Crystal record: C4H10F4PbS2 (P21/c)

C4H10F4PbS2 was derived from C4H10F4GeS2 (P21/c) by replacing Ge by Pb.

We optimised the atoms and lattice with plane-wave HSE06+D3 in VASP, keeping the symmetry. We then ran G0W0@r2SCAN (VASP) on the result.

Computing times, on virtual CPUs of a shared AMD EPYC server
Method | k-points | One run
HSE06+D3 (VASP) | 3×2×2 | not given
r2SCAN+D3(BJ) (our DFT code) | 3×2×2 | 2.2 min on 4 CPUs
MGGAC (VASP) | 3×2×2 | not given
r2SCAN+rVV10+SOC (our DFT code) | 3×2×2 | 49 s on 12 CPUs
SCAN0 (VASP) | 2×1×1 | not given
G0W0@r2SCAN (VASP) | 2×1×1 | not given
One run is the wall time to compute the 84-atom cell from scratch, at fixed geometry with those k-points, plus any analysis of its bands, orbitals and charges, which differs between methods. Semilocal runs correct the energies, forces and stresses of HSE06+D3 (VASP) for a coarse k-mesh, and a single run's time leaves them out.

The G0W0@r2SCAN gap is rough, as its basis and k-mesh aren't fully converged. Spin-orbit coupling is left out of the properties listed below, though the crystal holds Pb. HSE06+D3 (VASP): In tests on layered crystals, this functional mostly had a layer's own lattice within 1%, but put the layers 2 to 3% too far apart. The HSE06+D3 k-mesh is coarse, which can put its gap about 0.05 eV off.

data_C4H10F4PbS2
_symmetry_space_group_name_H-M 'P21/c'
_symmetry_Int_Tables_number 14
_cell_length_a 7.239
_cell_length_b 11.64
_cell_length_c 12.254
_cell_angle_alpha 90
_cell_angle_beta 117.15
_cell_angle_gamma 90
loop_
_atom_site_label
_atom_site_fract_x
_atom_site_fract_y
_atom_site_fract_z
H1 0.3043 0.6665 0.1399
H2 0.5332 0.144 0.4312
H3 0.3028 0.5299 0.0756
H4 0.696 0.4276 0.159
H5 0.1134 0.9417 0.1881
H6 0.0091 0.0201 0.3464
H7 0.2045 0.1249 0.3909
H8 0.6266 0.1335 0.0197
H9 0.8339 0.0418 0.0338
H10 0.6999 0.0123 0.1216
C1 0.6012 0.1037 0.3779
C2 0.2167 0.9903 0.2696
C3 0.1005 0.0716 0.314
C4 0.7551 0.0799 0.082
F1 0.0479 0.3407 0.4685
F2 0.4386 0.2985 0.0902
F3 0.0413 0.3916 0.0577
F4 0.3465 0.3289 0.3037
S1 0.406 0.0547 0.2327
S2 0.0737 0.6713 0.2962
Pb1 0.2078 0.2465 0.1343

Band gap (eV): HSE06+D3 gives 3.87, G0W0@r2SCAN gives 5.14
Volume per atom (Å³): HSE06+D3 gives 10.94

In HSE06+D3 the gap is nearly direct; the conduction edge is mainly Pb s, F p and S p. Local-orbital LDA in the program CP2K disagrees on the volume per atom, giving 9.72 Å³. rVV10 in our DFT code disagrees on the band gap, giving 2.21 eV.

At 0 K, rVV10 in our DFT code finds a vibration that is very soft or unstable.